Orthorhombic Cs2SrTe2 from first principles

Cs2SrTe2 was modelled from Cs2PbTe2 (Ibam) by replacing Pb by Sr.

How was it computed?
The geometry is from HSE06 (VASP, 520 eV cutoff) under symmetry constraints. Values from r2SCAN (VASP), the machine-learned potential PET-OMAD-S+D3(BJ) and PBEsol (GPAW) follow a separate relaxation.

Computing times, on virtual CPUs of a shared Intel Xeon server
Method | k-points | One run
HSE06 (VASP) | 2×2×2 | not given
PBEsol (GPAW) | 5×5×5 | 4.6 min on 8 CPUs
r2SCAN (VASP) | 5×5×5 | not given
PET-OMAD-S+D3(BJ) | n/a | under 1 s on 1 CPU
One run is the wall time to compute the 10-atom cell from scratch, at fixed geometry with those k-points, plus any analysis of its bands, orbitals and charges, which differs between methods. Semilocal runs correct the energies, forces and stresses of HSE06 (VASP) for a coarse k-mesh, and a single run's time leaves them out.

Spin-orbit coupling is left out of the properties listed below, though the crystal holds Te. The HSE06 k-mesh is coarse, which can put its gap about 0.05 eV off.

Where are the atoms?
{"space_group": "Ibam (No. 72)", "abc_angstrom": [8.932, 15.138, 8.095], "angles": [90, 90, 90], "sites": [["Te", "8j", 0.2861, 0.3943, 0], ["Cs", "8j", 0.3616, 0.1463, 0], ["Sr", "4a", 0, 0, 0.25]]}

What does the calculation predict?
Band gap (eV): HSE06 gives 2.74, r2SCAN gives 2.50, PBEsol gives 1.99
Formation energy (eV/atom): HSE06 gives −1.398, r2SCAN gives −1.487, PET-OMAD-S+D3(BJ) gives −1.218, PBEsol gives −1.222
Volume per atom (Å³): HSE06 gives 54.73, r2SCAN gives 54.58, PET-OMAD-S+D3(BJ) gives 48.29, PBEsol gives 51.84
Bulk modulus (GPa): PET-OMAD-S+D3(BJ) gives 14
Harmonic-mean electron mass (m_e): HSE06 gives 0.303, r2SCAN gives 0.313, PBEsol gives 0.288
Harmonic-mean hole mass (m_e): HSE06 gives 1.07, r2SCAN gives 1.12, PBEsol gives 0.94

In HSE06 the gap is indirect; the valence edge is mainly Te p; the conduction edge is mainly Te s and Cs s.

What is known of its stability?
At 0 K, PET-OMAD-S+D3(BJ) finds no imaginary vibration at the zone centre.